Relaxed structures: GaAl2As3

A uniaxial stress strained GaAl2As3 along [1-100]. Positive strain is tensile. Indices refer to the conventional cell of the ordered crystal (P3m1). On the cubic axes of the simpler crystal in which Al and Ga aren't told apart, [1-100] is of the type <211>. The atoms and the rest of the lattice relaxed, so that the only stress is the imposed one.

GaAl2As3 (P3m1), relaxed in MS2 (GPAW):
{"group": "P3m1", "cell": {"a": 4.021, "c": 9.841}, "sites": [["Al", "1a", 0, 0, 0.0003], ["Al", "1c", "2/3", "1/3", 0.3338], ["As", "1a", 0, 0, 0.7504], ["As", "1b", "1/3", "2/3", 0.4159], ["As", "1c", "2/3", "1/3", 0.0834], ["Ga", "1b", "1/3", "2/3", 0.6662]]}

GaAl2As3 (P3m1), -1.6% uniaxial strain along [1-100], relaxed in PBEsol (VASP):
{"group": "Cm", "cell": {"a": 6.841, "b": 4.036, "c": 9.854, "beta": 90.41}, "sites": [["Al", "2a", 0.001, 0, 0.9995], ["Al", "2a", 0.1674, 0.5, 0.3335], ["As", "2a", 0.1659, 0.5, 0.0837], ["As", "2a", 0.3323, 0, 0.4172], ["As", "2a", 0.4993, 0.5, 0.7501], ["Ga", "2a", 0.3342, 0, 0.666]]}

GaAl2As3 (P3m1), -1.6% uniaxial strain along [1-100], relaxed in LDA (GPAW):
{"group": "Cm", "cell": {"a": 6.792, "b": 4.008, "c": 9.783, "beta": 90.42}, "sites": [["Al", "2a", 0.001, 0, 0.9998], ["Al", "2a", 0.1674, 0.5, 0.3334], ["As", "2a", 0.1658, 0.5, 0.0837], ["As", "2a", 0.3323, 0, 0.4165], ["As", "2a", 0.4993, 0.5, 0.7506], ["Ga", "2a", 0.3342, 0, 0.6659]]}

GaAl2As3 (P3m1), -1.6% uniaxial strain along [1-100], relaxed in MS2 (GPAW):
{"group": "Cm", "cell": {"a": 6.853, "b": 4.042, "c": 9.867, "beta": 90.41}, "sites": [["Al", "2a", 0.0009, 0, 0.9999], ["Al", "2a", 0.1674, 0.5, 0.3335], ["As", "2a", 0.1659, 0.5, 0.0838], ["As", "2a", 0.3323, 0, 0.4163], ["As", "2a", 0.4993, 0.5, 0.7508], ["Ga", "2a", 0.3342, 0, 0.6658]]}

GaAl2As3 (P3m1), -0.8% uniaxial strain along [1-100], relaxed in PBEsol (VASP):
{"group": "Cm", "cell": {"a": 6.896, "b": 4.024, "c": 9.841, "beta": 90.2}, "sites": [["Al", "2a", 0.0005, 0, 0.9997], ["Al", "2a", 0.167, 0.5, 0.3337], ["As", "2a", 0.1663, 0.5, 0.0835], ["As", "2a", 0.3328, 0, 0.4169], ["As", "2a", 0.4996, 0.5, 0.7499], ["Ga", "2a", 0.3337, 0, 0.6662]]}

GaAl2As3 (P3m1), -0.8% uniaxial strain along [1-100], relaxed in LDA (GPAW):
{"group": "Cm", "cell": {"a": 6.848, "b": 3.996, "c": 9.77, "beta": 90.2}, "sites": [["Al", "2a", 0.0005, 0, 0], ["Al", "2a", 0.167, 0.5, 0.3336], ["As", "2a", 0.1663, 0.5, 0.0835], ["As", "2a", 0.3328, 0, 0.4163], ["As", "2a", 0.4997, 0.5, 0.7505], ["Ga", "2a", 0.3338, 0, 0.6661]]}

GaAl2As3 (P3m1), -0.8% uniaxial strain along [1-100], relaxed in MS2 (GPAW):
{"group": "Cm", "cell": {"a": 6.909, "b": 4.031, "c": 9.855, "beta": 90.2}, "sites": [["Al", "2a", 0.0004, 0, 0.0001], ["Al", "2a", 0.167, 0.5, 0.3336], ["As", "2a", 0.1663, 0.5, 0.0836], ["As", "2a", 0.3329, 0, 0.4161], ["As", "2a", 0.4997, 0.5, 0.7506], ["Ga", "2a", 0.3338, 0, 0.666]]}

GaAl2As3 (P3m1), +0.8% uniaxial strain along [1-100], relaxed in PBEsol (VASP):
{"group": "Cm", "cell": {"a": 7.007, "b": 4.003, "c": 9.813, "beta": 90.19}, "sites": [["Al", "2a", 0.0005, 0, 0.0002], ["Al", "2a", 0.3337, 0, 0.3341], ["As", "2a", 0.1662, 0.5, 0.4165], ["As", "2a", 0.333, 0, 0.0831], ["As", "2a", 0.4996, 0.5, 0.7496], ["Ga", "2a", 0.167, 0.5, 0.6666]]}

GaAl2As3 (P3m1), +0.8% uniaxial strain along [1-100], relaxed in LDA (GPAW):
{"group": "Cm", "cell": {"a": 6.958, "b": 3.975, "c": 9.742, "beta": 90.19}, "sites": [["Al", "2a", 0.0004, 0, 0.0004], ["Al", "2a", 0.3337, 0, 0.334], ["As", "2a", 0.1662, 0.5, 0.4159], ["As", "2a", 0.333, 0, 0.0831], ["As", "2a", 0.4997, 0.5, 0.7501], ["Ga", "2a", 0.1671, 0.5, 0.6665]]}

GaAl2As3 (P3m1), +0.8% uniaxial strain along [1-100], relaxed in MS2 (GPAW):
{"group": "Cm", "cell": {"a": 7.02, "b": 4.011, "c": 9.828, "beta": 90.19}, "sites": [["Al", "2a", 0.0004, 0, 0.0005], ["Al", "2a", 0.3337, 0, 0.334], ["As", "2a", 0.1662, 0.5, 0.4157], ["As", "2a", 0.333, 0, 0.0832], ["As", "2a", 0.4997, 0.5, 0.7503], ["Ga", "2a", 0.1671, 0.5, 0.6664]]}

GaAl2As3 (P3m1), +1.6% uniaxial strain along [1-100], relaxed in PBEsol (VASP):
{"group": "Cm", "cell": {"a": 7.063, "b": 3.994, "c": 9.799, "beta": 90.37}, "sites": [["Al", "2a", 0.0009, 0, 0.0004], ["Al", "2a", 0.334, 0, 0.3343], ["As", "2a", 0.1658, 0.5, 0.4162], ["As", "2a", 0.3326, 0, 0.0829], ["As", "2a", 0.4993, 0.5, 0.7495], ["Ga", "2a", 0.1674, 0.5, 0.6668]]}

GaAl2As3 (P3m1), +1.6% uniaxial strain along [1-100], relaxed in LDA (GPAW):
{"group": "Cm", "cell": {"a": 7.013, "b": 3.965, "c": 9.728, "beta": 90.37}, "sites": [["Al", "2a", 0.0008, 0, 0.0007], ["Al", "2a", 0.334, 0, 0.3342], ["As", "2a", 0.1657, 0.5, 0.4156], ["As", "2a", 0.3326, 0, 0.0829], ["As", "2a", 0.4994, 0.5, 0.75], ["Ga", "2a", 0.1675, 0.5, 0.6667]]}

GaAl2As3 (P3m1), +1.6% uniaxial strain along [1-100], relaxed in MS2 (GPAW):
{"group": "Cm", "cell": {"a": 7.076, "b": 4.001, "c": 9.814, "beta": 90.36}, "sites": [["Al", "2a", 0.0008, 0, 0.0007], ["Al", "2a", 0.334, 0, 0.3342], ["As", "2a", 0.1658, 0.5, 0.4155], ["As", "2a", 0.3326, 0, 0.0829], ["As", "2a", 0.4994, 0.5, 0.7501], ["Ga", "2a", 0.1674, 0.5, 0.6666]]}

GaAl2As3 (P3m1), +1.6% uniaxial strain along [1-100], other dimensions held, relaxed in PBEsol (VASP):
{"group": "Cm", "cell": {"a": 7.063, "b": 4.014, "c": 9.827, "beta": 90.0}, "sites": [["Al", "2a", 0.0008, 0, 0.9996], ["Al", "2a", 0.3341, 0, 0.6658], ["As", "2a", 0.1659, 0.5, 0.5838], ["As", "2a", 0.3326, 0, 0.9171], ["As", "2a", 0.4993, 0.5, 0.2505], ["Ga", "2a", 0.1673, 0.5, 0.3333]]}

GaAl2As3 (P3m1), +1.6% uniaxial strain along [1-100], other dimensions held, relaxed in LDA (GPAW):
{"group": "Cm", "cell": {"a": 7.013, "b": 3.985, "c": 9.757, "beta": 90.0}, "sites": [["Al", "2a", 0.0007, 0, 0.9994], ["Al", "2a", 0.3341, 0, 0.6658], ["As", "2a", 0.1659, 0.5, 0.5843], ["As", "2a", 0.3326, 0, 0.9171], ["As", "2a", 0.4993, 0.5, 0.25], ["Ga", "2a", 0.1674, 0.5, 0.3334]]}

GaAl2As3 (P3m1), +1.6% uniaxial strain along [1-100], other dimensions held, relaxed in MS2 (GPAW):
{"group": "Cm", "cell": {"a": 7.076, "b": 4.021, "c": 9.841, "beta": 90.0}, "sites": [["Al", "2a", 0.0007, 0, 0.9993], ["Al", "2a", 0.334, 0, 0.6658], ["As", "2a", 0.1659, 0.5, 0.5845], ["As", "2a", 0.3327, 0, 0.917], ["As", "2a", 0.4994, 0.5, 0.2499], ["Ga", "2a", 0.1674, 0.5, 0.3334]]}
